Relaxed structures: Al3GaP4

In Al3GaP4, one Ga atom in 4 was replaced by Ge or Hg. All runs used one cell of 32 atoms, in which the atoms and the lattice relaxed.

Ge substituting for Ga in Al3GaP4 (P-43m), 1 in 4, spin-polarized, relaxed in PBE (VASP):
{"group": "I-43m", "cell": {"a": 11.017}, "sites": [["Al", "24g", 0.0014, 0.2507, 0.7493], ["Ga", "6b", 0, 0, 0.5], ["Ge", "2a", 0, 0, 0], ["P", "8c", 0.1268, 0.1268, 0.1268], ["P", "24g", 0.125, 0.3744, 0.3744]]}

Hg substituting for Ga in Al3GaP4 (P-43m), 1 in 4, relaxed in PBE (VASP):
{"group": "I-43m", "cell": {"a": 11.058}, "sites": [["Al", "24g", 0.0008, 0.2515, 0.7485], ["Ga", "6b", 0, 0, 0.5], ["Hg", "2a", 0, 0, 0], ["P", "8c", 0.1327, 0.1327, 0.8673], ["P", "24g", 0.124, 0.124, 0.3742]]}
